Monoclinic TaV2N from first principles

The starting structure is a calculated one from the Alexandria database (agm003634994).

r2SCAN: meta-GGA DFT (our DFT code), gave the structure
PBEsol: plane-wave DFT (our DFT code), relaxed for itself

Computing times, on virtual CPUs of a shared AMD EPYC server
Method | k-points | One run
r2SCAN (our DFT code) | 9×9×13 | 51 s on 1 CPU
PBEsol (our DFT code) | 9×9×13 | 34 s on 1 CPU
mBEEF (VASP) | 9×9×13 | not given
r2SCAN+SOC (our DFT code) | 9×9×13 | 2.1 min on 1 CPU
HSE06 (our DFT code) | 7×7×11 | 66 s on 2 CPUs
HISS (our DFT code) | 7×7×11 | 76 s on 2 CPUs
PBEsol+DMFT (w2dynamics) | 14×10×10 | not given
One run is the wall time to compute the 4-atom cell from scratch, at fixed geometry with those k-points, plus any analysis of its bands, orbitals and charges, which differs between methods. DMFT's k-points and times are for primitive cells, which can have fewer atoms, and one run covers its bands and all the iterations of its loop.

The plasma energy is the unscreened one, from the bands' slopes on the Fermi surface, which was sampled on a fine grid of its own, and not on the k-mesh. It is not the plasmon's energy, which is shifted by transitions between bands. Among metals that have been measured, Drude fits to optical data mostly come within 10% of such values for simple and noble metals. They are up to about 40% lower for transition metals and their compounds, and lower still for strongly correlated ones. The mean over directions is a root mean square. Spin-orbit coupling can matter with Ta: in tests on metals with 5d elements, it lowered the plasma energy by 5% typically and 17% at most. The resistivity is only the part that phonons cause in a perfect, ordered crystal, by the Boltzmann equation with harmonic phonons and no thermal expansion. In tests, half of 74 compounds measured 1.1 to 2 times r2SCAN's value, or 1.2 to 2.1 times PBEsol's, in part from their defects. A quarter measured more, carbides often several times as much, and a few about a third less than was computed. Spin-orbit coupling is left out, and can matter with Ta: in tests with Ta, W, Re, Ir and Pt, leaving it out put the resistivity 4 to 36% low. The mean over directions is the inverse of the mean conductivity, and is near a polycrystal's value.

Formation energy (eV/atom): r2SCAN gives −0.840, PBEsol gives −0.830
Volume per atom (Å³): r2SCAN gives 12.33, PBEsol gives 12.12
Resistivity from phonons at 300 K (mean over directions), in μΩ cm: r2SCAN gives 23.9, PBEsol gives 22.9
Drude plasma energy (mean over directions), in eV: r2SCAN gives 4.06, PBEsol gives 4.15

It has no band gap in r2SCAN, and the states at the Fermi level are mainly V d. It has none in HSE06 or HISS either. Dynamical mean-field theory (PBEsol+DMFT in w2dynamics; U = 5.8 eV and J = 0.64 eV on V d; a static U of 6 eV on N p) describes the paramagnet at 600 K. Such results depend on U and J, and some true Mott insulators stay metals. The paramagnet is a Fermi liquid. It has a mass enhancement of 1.2 and no large unscreened d moment.

At 0 K, r2SCAN finds no imaginary vibration in a supercell of 320 atoms.

The crystal is monoclinic (C2/m). Its primitive cell in POSCAR format:
TaV2N
1.0
3.9804 -2.1982 0.008
3.9804 2.1982 0.008
-0.3189 0 2.8184
N V Ta
1 2 1
Direct
0.5 0.5 0
0.326 0.326 0.4328
0.674 0.674 0.5672
0 0 0